Relaxed structures: LiCl

In LiCl, every Cl atom was replaced by F or Br. Each began in the structure of LiCl, and the atoms and the lattice relaxed within its symmetry.

LiBr (Fm-3m), held on the lattice of LiCl, relaxed in PBEsol (VASP):
{"group": "Fm-3m", "cell": {"a": 5.061}, "sites": [["Br", "4b", 0, 0, 0.5], ["Li", "4a", 0, 0, 0]]}

LiBr (Fm-3m), held on the lattice of LiCl, relaxed in PBE (Quantum ESPRESSO):
{"group": "Fm-3m", "cell": {"a": 5.149}, "sites": [["Br", "4b", 0, 0, 0.5], ["Li", "4a", 0, 0, 0]]}
